Relaxed structures: Co2Pd5Ni5

One point defect at a time was put into Co2Pd5Ni5: Ni vacancy (next to 4 Co, 2 Ni and 6 Pd); Pd-on-Ni antisite (next to 4 Ni and 8 Pd). The perfect cell has 36 atoms. Its lattice was held, and the atoms relaxed.

Co2Pd5Ni5 (C2/m), spin-polarized, relaxed in PBEsol:
{"group": "C2/m", "cell": {"a": 11.117, "b": 3.609, "c": 8.245, "beta": 116.95}, "sites": [["Co", "4i", 0.1723, 0.5, 0.998], ["Ni", "2a", 0, 0, 0], ["Ni", "4i", 0.0882, 0, 0.7638], ["Ni", "4i", 0.1681, 0, 0.4984], ["Pd", "2d", 0, 0.5, 0.5], ["Pd", "4i", 0.0767, 0.5, 0.2415], ["Pd", "4i", 0.2496, 0.5, 0.7548]]}

A neutral Ni vacancy (next to 4 Co, 2 Ni and 6 Pd) in Co2Pd5Ni5 (C2/m), 36-atom cell, spin-polarized, relaxed in PBEsol:
{"group": "C2/m", "cell": {"a": 11.117, "b": 10.828, "c": 8.245, "beta": 116.95}, "sites": [["Co", "4i", 0.1706, 0.5, 0.9987], ["Co", "8j", 0.1767, 0.166, 0.9981], ["Ni", "4g", 0, 0.3313, 0], ["Ni", "4i", 0.0948, 0, 0.7611], ["Ni", "4i", 0.1689, 0, 0.4963], ["Ni", "8j", 0.0853, 0.3316, 0.7632], ["Ni", "8j", 0.1673, 0.3318, 0.4968], ["Pd", "2d", 0, 0.5, 0.5], ["Pd", "4h", 0, 0.1656, 0.5], ["Pd", "4i", 0.0773, 0.5, 0.242], ["Pd", "4i", 0.247, 0.5, 0.7554], ["Pd", "8j", 0.0707, 0.1568, 0.2293], ["Pd", "8j", 0.2478, 0.3297, 0.2467]]}

A neutral Pd-on-Ni antisite (next to 4 Ni and 8 Pd) in Co2Pd5Ni5 (C2/m), 36-atom cell, spin-polarized, relaxed in PBEsol:
36
Lattice="5.5586 -5.414 0.0002 -5.5586 -5.414 -0.0002 3.7376 0 -7.3492" pbc="T T T"
Co 7.368 -7.202 -7.331
Co 1.821 -5.414 -7.345
Ni 9.286 -5.414 -7.346
Co 7.368 -3.626 -7.331
Pd 3.683 -8.991 -5.606
Ni 1.871 -7.209 -5.629
Pd 0.053 -5.414 -5.581
Pd 3.69 -5.414 -5.57
Ni 7.428 -5.414 -5.609
Ni 1.871 -3.619 -5.629
Pd 3.683 -1.837 -5.606
Pd 5.609 -7.213 -5.547
Pd 5.609 -3.615 -5.547
Pd 1.855 -8.951 -3.672
Ni 0.002 -7.229 -3.663
Ni 3.76 -7.206 -3.688
Pd -1.839 -5.414 -3.681
Pd 1.86 -5.414 -3.68
Ni 5.583 -5.414 -3.66
Ni 0.002 -3.599 -3.663
Ni 3.76 -3.622 -3.688
Pd 1.855 -1.877 -3.672
Pd 0.055 -9.029 -1.767
Pd -1.871 -7.259 -1.771
Pd 0.054 -5.414 -1.754
Pd 3.692 -5.414 -1.81
Pd -1.871 -3.569 -1.771
Pd 0.055 -1.799 -1.767
Ni 1.857 -7.204 -1.727
Ni -3.698 -5.414 -1.727
Ni 1.857 -3.624 -1.727
Co -3.64 -7.227 -0.014
Ni 0.005 -7.208 -0.003
Co 1.929 -5.414 -0.01
Co -3.64 -3.601 -0.014
Ni 0.005 -3.62 -0.003
